Relaxed structures: PtP2

In PtP2, a fraction x of the P atoms was replaced by Bi. Every composition used one cell of 12 atoms with 8 of these sites, and the atoms and the lattice relaxed.

Pt4Bi5P3 (R3), relaxed in PBE (VASP):
{"group": "R3", "cell": {"a": 9.254, "c": 10.784}, "sites": [["Bi", "3a", 0, 0, 0.3691], ["Bi", "3a", 0, 0, 0.641], ["Bi", "9b", 0.0811, 0.6714, 0.7899], ["P", "9b", 0.0088, 0.2513, 0.8757], ["Pt", "3a", 0, 0, 0.9713], ["Pt", "9b", 0.1308, 0.3354, 0.3406]]}

Pt4Bi5P3 (R3), relaxed in r2SCAN (GPAW):
{"group": "R3", "cell": {"a": 9.164, "c": 10.782}, "sites": [["Bi", "3a", 0, 0, 0.3708], ["Bi", "3a", 0, 0, 0.6383], ["Bi", "9b", 0.0827, 0.6732, 0.7908], ["P", "9b", 0.0083, 0.2518, 0.8749], ["Pt", "3a", 0, 0, 0.974], ["Pt", "9b", 0.135, 0.3355, 0.34]]}
